Relaxed structures: Rb2CN2

In Rb2CN2, one C atom in 7 was replaced by B, Al or Si. All runs used one cell of 35 atoms, in which the atoms and the lattice relaxed.

B substituting for C in Rb2CN2 (C2/m), 1 in 7, spin-polarized, relaxed in HSE06:
{"group": "P-1", "cell": {"a": 9.282, "b": 9.55, "c": 9.963, "alpha": 105.16, "beta": 90.17, "gamma": 118.33}, "sites": [["B", "1a", 0, 0, 0], ["C", "2i", 0.1396, 0.4278, 0.8569], ["C", "2i", 0.2852, 0.8577, 0.7146], ["C", "2i", 0.4296, 0.2861, 0.5718], ["N", "2i", 0.0074, 0.6702, 0.1918], ["N", "2i", 0.1382, 0.7586, 0.6668], ["N", "2i", 0.159, 0.106, 0.0525], ["N", "2i", 0.2818, 0.1888, 0.5259], ["N", "2i", 0.2866, 0.5258, 0.9055], ["N", "2i", 0.4226, 0.6166, 0.3826], ["N", "2i", 0.4323, 0.9568, 0.7623], ["Rb", "2i", 0.0142, 0.0099, 0.6929], ["Rb", "2i", 0.1294, 0.4201, 0.1618], ["Rb", "2i", 0.1542, 0.4364, 0.5528], ["Rb", "2i", 0.2731, 0.848, 0.0185], ["Rb", "2i", 0.3011, 0.8679, 0.4114], ["Rb", "2i", 0.4157, 0.2782, 0.8749], ["Rb", "2i", 0.4503, 0.2999, 0.2725]]}

B substituting for C in Rb2CN2 (C2/m), 1 in 7, spin-polarized, relaxed in PBEsol:
{"group": "P-1", "cell": {"a": 9.166, "b": 9.359, "c": 9.777, "alpha": 105.23, "beta": 90.3, "gamma": 117.75}, "sites": [["B", "1a", 0, 0, 0], ["C", "2i", 0.1397, 0.4302, 0.8572], ["C", "2i", 0.2856, 0.8581, 0.7141], ["C", "2i", 0.4298, 0.2865, 0.5725], ["N", "2i", 0.0101, 0.6699, 0.1899], ["N", "2i", 0.1356, 0.757, 0.6683], ["N", "2i", 0.1617, 0.108, 0.0525], ["N", "2i", 0.279, 0.1873, 0.5289], ["N", "2i", 0.2897, 0.5301, 0.9041], ["N", "2i", 0.4194, 0.6142, 0.384], ["N", "2i", 0.4356, 0.9591, 0.7599], ["Rb", "2i", 0.0136, 0.0097, 0.6936], ["Rb", "2i", 0.1296, 0.417, 0.1599], ["Rb", "2i", 0.1549, 0.4371, 0.5528], ["Rb", "2i", 0.272, 0.8505, 0.0174], ["Rb", "2i", 0.3015, 0.8677, 0.4116], ["Rb", "2i", 0.4146, 0.2771, 0.8743], ["Rb", "2i", 0.4499, 0.2995, 0.2731]]}

B substituting for C in Rb2CN2 (C2/m), 1 in 7, spin-polarized, relaxed in r2SCAN:
{"group": "P-1", "cell": {"a": 9.257, "b": 9.465, "c": 9.848, "alpha": 105.22, "beta": 90.55, "gamma": 117.81}, "sites": [["B", "1a", 0, 0, 0], ["C", "2i", 0.1397, 0.4283, 0.8569], ["C", "2i", 0.2856, 0.8581, 0.7145], ["C", "2i", 0.4302, 0.2866, 0.5721], ["N", "2i", 0.0085, 0.6706, 0.1894], ["N", "2i", 0.1374, 0.7582, 0.6694], ["N", "2i", 0.1598, 0.1066, 0.051], ["N", "2i", 0.2812, 0.1889, 0.529], ["N", "2i", 0.2878, 0.5272, 0.9031], ["N", "2i", 0.4208, 0.6156, 0.3851], ["N", "2i", 0.4338, 0.9579, 0.7595], ["Rb", "2i", 0.0151, 0.0105, 0.6927], ["Rb", "2i", 0.1286, 0.4183, 0.1605], ["Rb", "2i", 0.1548, 0.4371, 0.553], ["Rb", "2i", 0.272, 0.8486, 0.0177], ["Rb", "2i", 0.3021, 0.8688, 0.4117], ["Rb", "2i", 0.4151, 0.2778, 0.8741], ["Rb", "2i", 0.4517, 0.3009, 0.2731]]}

Al substituting for C in Rb2CN2 (C2/m), 1 in 7, spin-polarized, relaxed in HSE06:
{"group": "P-1", "cell": {"a": 9.343, "b": 9.544, "c": 10.18, "alpha": 74.94, "beta": 88.59, "gamma": 61.35}, "sites": [["Al", "1a", 0, 0, 0], ["C", "2i", 0.1312, 0.582, 0.8547], ["C", "2i", 0.2795, 0.1415, 0.7139], ["C", "2i", 0.4319, 0.7145, 0.5738], ["N", "2i", 0.0114, 0.3179, 0.1987], ["N", "2i", 0.1347, 0.2386, 0.665], ["N", "2i", 0.1985, 0.8676, 0.0793], ["N", "2i", 0.2734, 0.482, 0.9074], ["N", "2i", 0.2847, 0.8043, 0.5314], ["N", "2i", 0.4208, 0.3758, 0.3844], ["N", "2i", 0.424, 0.0451, 0.7618], ["Rb", "2i", 0.0047, 0.9978, 0.6742], ["Rb", "2i", 0.1344, 0.567, 0.1697], ["Rb", "2i", 0.1484, 0.5643, 0.5508], ["Rb", "2i", 0.2856, 0.151, 0.023], ["Rb", "2i", 0.3048, 0.1246, 0.4118], ["Rb", "2i", 0.4154, 0.718, 0.8768], ["Rb", "2i", 0.468, 0.6857, 0.2831]]}

Al substituting for C in Rb2CN2 (C2/m), 1 in 7, spin-polarized, relaxed in PBEsol:
{"group": "P-1", "cell": {"a": 9.236, "b": 9.347, "c": 9.991, "alpha": 74.79, "beta": 88.52, "gamma": 61.9}, "sites": [["Al", "1a", 0, 0, 0], ["C", "2i", 0.1317, 0.5788, 0.8551], ["C", "2i", 0.2795, 0.1411, 0.7133], ["C", "2i", 0.4325, 0.7137, 0.5748], ["N", "2i", 0.0139, 0.3195, 0.1966], ["N", "2i", 0.1318, 0.2399, 0.6665], ["N", "2i", 0.201, 0.8656, 0.0811], ["N", "2i", 0.2771, 0.4773, 0.9059], ["N", "2i", 0.2821, 0.8044, 0.5356], ["N", "2i", 0.417, 0.3775, 0.3869], ["N", "2i", 0.4271, 0.0428, 0.7591], ["Rb", "2i", 0.0018, 0.9994, 0.6744], ["Rb", "2i", 0.1369, 0.5702, 0.168], ["Rb", "2i", 0.149, 0.5629, 0.5511], ["Rb", "2i", 0.285, 0.1468, 0.0223], ["Rb", "2i", 0.3047, 0.1241, 0.4127], ["Rb", "2i", 0.4133, 0.72, 0.8765], ["Rb", "2i", 0.4677, 0.6855, 0.2842]]}

Al substituting for C in Rb2CN2 (C2/m), 1 in 7, spin-polarized, relaxed in r2SCAN:
{"group": "P-1", "cell": {"a": 9.335, "b": 9.451, "c": 10.052, "alpha": 74.89, "beta": 88.99, "gamma": 61.77}, "sites": [["Al", "1a", 0, 0, 0], ["C", "2i", 0.1317, 0.5815, 0.8549], ["C", "2i", 0.2804, 0.141, 0.7137], ["C", "2i", 0.4339, 0.713, 0.5749], ["N", "2i", 0.0126, 0.3168, 0.1952], ["N", "2i", 0.134, 0.2389, 0.6684], ["N", "2i", 0.1995, 0.8664, 0.0796], ["N", "2i", 0.2757, 0.48, 0.9044], ["N", "2i", 0.285, 0.8013, 0.5366], ["N", "2i", 0.4172, 0.3761, 0.3875], ["N", "2i", 0.4266, 0.0438, 0.7581], ["Rb", "2i", 0.0042, 0.999, 0.6732], ["Rb", "2i", 0.1339, 0.5677, 0.1675], ["Rb", "2i", 0.1478, 0.5631, 0.5519], ["Rb", "2i", 0.2858, 0.149, 0.0213], ["Rb", "2i", 0.3052, 0.1218, 0.4131], ["Rb", "2i", 0.4151, 0.7184, 0.8756], ["Rb", "2i", 0.4701, 0.6827, 0.2853]]}

Si substituting for C in Rb2CN2 (C2/m), 1 in 7, relaxed in HSE06:
{"group": "P-1", "cell": {"a": 9.31, "b": 9.574, "c": 10.119, "alpha": 74.96, "beta": 89.09, "gamma": 61.32}, "sites": [["C", "2i", 0.1368, 0.5792, 0.8553], ["C", "2i", 0.2809, 0.1421, 0.7132], ["C", "2i", 0.4316, 0.7141, 0.5737], ["N", "2i", 0.0077, 0.3196, 0.1958], ["N", "2i", 0.1349, 0.2395, 0.6647], ["N", "2i", 0.185, 0.8763, 0.0721], ["N", "2i", 0.2809, 0.478, 0.9058], ["N", "2i", 0.284, 0.807, 0.5296], ["N", "2i", 0.4207, 0.379, 0.3828], ["N", "2i", 0.4268, 0.045, 0.7608], ["Rb", "2i", 0.0075, 0.9966, 0.6761], ["Rb", "2i", 0.1317, 0.5701, 0.1664], ["Rb", "2i", 0.1518, 0.5622, 0.5525], ["Rb", "2i", 0.2825, 0.1515, 0.0217], ["Rb", "2i", 0.3034, 0.1279, 0.4107], ["Rb", "2i", 0.4128, 0.7208, 0.8772], ["Rb", "2i", 0.4589, 0.6921, 0.2787], ["Si", "1a", 0, 0, 0]]}

Si substituting for C in Rb2CN2 (C2/m), 1 in 7, relaxed in PBEsol:
{"group": "P-1", "cell": {"a": 9.211, "b": 9.407, "c": 9.905, "alpha": 74.97, "beta": 89.36, "gamma": 61.81}, "sites": [["C", "2i", 0.1369, 0.58, 0.8553], ["C", "2i", 0.2814, 0.1417, 0.7134], ["C", "2i", 0.433, 0.7132, 0.574], ["N", "2i", 0.0109, 0.3159, 0.1929], ["N", "2i", 0.132, 0.2411, 0.6679], ["N", "2i", 0.1896, 0.8729, 0.0701], ["N", "2i", 0.282, 0.8073, 0.5328], ["N", "2i", 0.2842, 0.4759, 0.9032], ["N", "2i", 0.4161, 0.3814, 0.3856], ["N", "2i", 0.4307, 0.0427, 0.758], ["Rb", "2i", 0.0072, 0.9974, 0.6763], ["Rb", "2i", 0.1309, 0.5701, 0.1645], ["Rb", "2i", 0.1513, 0.5622, 0.5539], ["Rb", "2i", 0.2826, 0.151, 0.0201], ["Rb", "2i", 0.3032, 0.127, 0.412], ["Rb", "2i", 0.4132, 0.7207, 0.8757], ["Rb", "2i", 0.4602, 0.6907, 0.2803], ["Si", "1a", 0, 0, 0]]}

Si substituting for C in Rb2CN2 (C2/m), 1 in 7, relaxed in r2SCAN:
{"group": "P-1", "cell": {"a": 9.287, "b": 9.501, "c": 9.99, "alpha": 74.95, "beta": 89.55, "gamma": 61.81}, "sites": [["C", "2i", 0.1369, 0.58, 0.8551], ["C", "2i", 0.2817, 0.1417, 0.7132], ["C", "2i", 0.4337, 0.7127, 0.5745], ["N", "2i", 0.0091, 0.3169, 0.1924], ["N", "2i", 0.134, 0.2403, 0.6682], ["N", "2i", 0.1867, 0.8748, 0.0708], ["N", "2i", 0.2826, 0.4769, 0.9022], ["N", "2i", 0.2844, 0.8054, 0.5341], ["N", "2i", 0.4172, 0.3804, 0.3856], ["N", "2i", 0.4291, 0.0436, 0.7573], ["Rb", "2i", 0.0077, 0.9975, 0.6753], ["Rb", "2i", 0.1297, 0.57, 0.1643], ["Rb", "2i", 0.1515, 0.5619, 0.5537], ["Rb", "2i", 0.2827, 0.1513, 0.02], ["Rb", "2i", 0.3038, 0.1261, 0.4119], ["Rb", "2i", 0.4123, 0.721, 0.8759], ["Rb", "2i", 0.4609, 0.69, 0.2808], ["Si", "1a", 0, 0, 0]]}
